Relaxed structures: Si3N4

In Si3N4, one Si atom in 12 was replaced by Al, Ge or Sb. All runs used one cell of 28 atoms, in which the atoms and the lattice relaxed.

Al substituting for Si in Si3N4 (I-43d), 1 in 12, spin-polarized, relaxed in PBEsol (VASP):
{"group": "P-4", "cell": {"a": 6.478, "c": 6.512}, "sites": [["Al", "1c", 0.5, 0.5, 0], ["N", "4h", 0.0333, 0.279, 0.0936], ["N", "4h", 0.034, 0.2156, 0.6539], ["N", "4h", 0.2195, 0.5306, 0.4023], ["N", "4h", 0.2668, 0.5308, 0.8364], ["Si", "1b", 0, 0, 0.5], ["Si", "2g", 0, 0.5, 0.2464], ["Si", "4h", 0.12, 0.7482, 0.8718], ["Si", "4h", 0.2482, 0.3763, 0.6231]]}

Ge substituting for Si in Si3N4 (I-43d), 1 in 12, relaxed in PBEsol (VASP):
{"group": "P-4", "cell": {"a": 6.476, "c": 6.505}, "sites": [["Ge", "1c", 0.5, 0.5, 0], ["N", "4h", 0.0325, 0.2172, 0.6541], ["N", "4h", 0.0327, 0.2798, 0.0934], ["N", "4h", 0.2192, 0.5309, 0.403], ["N", "4h", 0.2702, 0.532, 0.8363], ["Si", "1b", 0, 0, 0.5], ["Si", "2g", 0, 0.5, 0.2473], ["Si", "4h", 0.1202, 0.7512, 0.8729], ["Si", "4h", 0.2485, 0.3744, 0.621]]}

Sb substituting for Si in Si3N4 (I-43d), 1 in 12, spin-polarized, relaxed in PBEsol (VASP):
{"group": "P-4", "cell": {"a": 6.535, "c": 6.621}, "sites": [["N", "4h", 0.0385, 0.2104, 0.6505], ["N", "4h", 0.0389, 0.2774, 0.0913], ["N", "4h", 0.2204, 0.5312, 0.3955], ["N", "4h", 0.2421, 0.5335, 0.8181], ["Sb", "1c", 0.5, 0.5, 0], ["Si", "1b", 0, 0, 0.5], ["Si", "2g", 0, 0.5, 0.2411], ["Si", "4h", 0.107, 0.7531, 0.8677], ["Si", "4h", 0.2439, 0.3733, 0.6117]]}
